Relaxed structures: BaAg2SnS2Se2

In BaAg2SnS2Se2, a fraction x of the Ba atoms was replaced by Sr. Every composition used one cell of 16 atoms with 2 of these sites, and the atoms and the lattice relaxed.

BaSrAg4Sn2S4Se4 (P2), relaxed in PBEsol (VASP):
{"group": "P2", "cell": {"a": 6.94, "b": 7.157, "c": 8.059, "beta": 90.54}, "sites": [["Ag", "2e", 0.0149, 0.9972, 0.1844], ["Ag", "2e", 0.4831, 0.4958, 0.3169], ["Ba", "1a", 0, 0.4942, 0], ["S", "2e", 0.2062, 0.7058, 0.3282], ["S", "2e", 0.2985, 0.1982, 0.1806], ["Se", "2e", 0.2108, 0.2973, 0.6723], ["Se", "2e", 0.2947, 0.8042, 0.8164], ["Sn", "1b", 0, 0.5157, 0.5], ["Sn", "1c", 0.5, 0.0145, 0], ["Sr", "1d", 0.5, 0.9935, 0.5]]}

BaSrAg4Sn2S4Se4 (P2), relaxed in r2SCAN (VASP):
{"group": "P2", "cell": {"a": 7.014, "b": 7.32, "c": 8.175, "beta": 90.25}, "sites": [["Ag", "2e", 0.0143, 0.9978, 0.1844], ["Ag", "2e", 0.4841, 0.4968, 0.3175], ["Ba", "1a", 0, 0.4945, 0], ["S", "2e", 0.2037, 0.7002, 0.3314], ["S", "2e", 0.3009, 0.1929, 0.1774], ["Se", "2e", 0.2098, 0.3025, 0.6687], ["Se", "2e", 0.296, 0.8096, 0.82], ["Sn", "1b", 0, 0.5137, 0.5], ["Sn", "1c", 0.5, 0.0129, 0], ["Sr", "1d", 0.5, 0.994, 0.5]]}

SrAg2SnS2Se2 (C2), relaxed in HSE06 (VASP):
{"group": "C2", "cell": {"a": 10.562, "b": 7.461, "c": 7.038, "beta": 131.43}, "sites": [["Ag", "4c", 0.1965, 0.0004, 0.2104], ["S", "4c", 0.1823, 0.8132, 0.4854], ["Se", "4c", 0.1807, 0.1893, 0.8878], ["Sn", "2b", 0, 0.9914, 0.5], ["Sr", "2a", 0, 0.4955, 0]]}

SrAg2SnS2Se2 (C2), relaxed in PBEsol (VASP):
{"group": "C2", "cell": {"a": 10.498, "b": 7.113, "c": 6.96, "beta": 131.11}, "sites": [["Ag", "4c", 0.1855, 0.9969, 0.1703], ["S", "4c", 0.1793, 0.2029, 0.8831], ["Se", "4c", 0.1807, 0.7993, 0.4731], ["Sn", "2b", 0, 0.0151, 0.5], ["Sr", "2a", 0, 0.4942, 0]]}

SrAg2SnS2Se2 (C2), relaxed in r2SCAN (VASP):
{"group": "C2", "cell": {"a": 10.633, "b": 7.295, "c": 7.035, "beta": 131.33}, "sites": [["Ag", "4c", 0.1863, 0.998, 0.1719], ["S", "4c", 0.1778, 0.1961, 0.8784], ["Se", "4c", 0.1783, 0.8052, 0.4717], ["Sn", "2b", 0, 0.0126, 0.5], ["Sr", "2a", 0, 0.4962, 0]]}
